FeAlNP (P3m1)

FeAlNP was built from GaAlNAs (P3m1; itself made from GaN by substitution) by replacing Ga by Fe, then replacing As by P.

How was it computed?
VASP relaxed the cell in PBE, with PBE PAW potentials (N, Al, P, Fe), a 520 eV cutoff, Gaussian smearing of 0.1 eV. That geometry also served for the hybrid HSE06 (VASP) and LDA (Quantum ESPRESSO).

Computing times, on virtual CPUs of a shared server
Method | k-points | One run
PBE (VASP) | 12×12×6 | not given
LDA (Quantum ESPRESSO) | 12×12×6 | 1.7 min on 2 CPUs
HSE06 (VASP) | 7×7×3 | not given
One run is the wall time to compute the 4-atom cell from scratch, at fixed geometry with those k-points, plus any analysis of its bands, orbitals and charges, which differs between methods.

The density of states is a broadened average over interpolated bands, and can be 20% or more from the value at the Fermi level itself. The formation energy's elemental references include orthorhombic P. The Fermi velocity is from interpolated bands, which at times puts it 10 to 20% too low. Bulk FeAlNP was computed with parallel spins. At its relaxed geometry under PBE, the lower of two antiparallel starts ends about 280 meV per magnetic atom lower, so the moment, gap and stability given are not the ground state's.

Where are the atoms?
data_FeAlNP
_symmetry_space_group_name_H-M 'P3m1'
_symmetry_Int_Tables_number 156
_cell_length_a 3.392
_cell_length_b 3.392
_cell_length_c 6
_cell_angle_alpha 90
_cell_angle_beta 90
_cell_angle_gamma 120
loop_
_atom_site_label
_atom_site_fract_x
_atom_site_fract_y
_atom_site_fract_z
N1 0.3333 0.6667 0.6263
Al1 0.3333 0.6667 0.937
Fe1 0 0 0.5368
P1 0 0 0.1498

What does the calculation predict?
Property | Method and value
Formation energy (eV/atom) | PBE gives 0.022
Spin moment per atom (μB) | PBE gives 0.93, HSE06 gives 1.17, LDA gives 0.90
Volume per atom (Å³) | PBE gives 14.95
Density of states at E_F (states/eV per atom) | PBE gives 0.71, LDA gives 0.81
Mean Fermi velocity (10⁵ m/s) | PBE gives 2.7, LDA gives 2.6

It has no band gap in PBE, and the states at the Fermi level are mainly Fe d. The machine-learned potential MACE-MPA-0 has no result, as it relaxes the parent to another structure.

What is known of its stability?
In PBE it is unstable against its elements.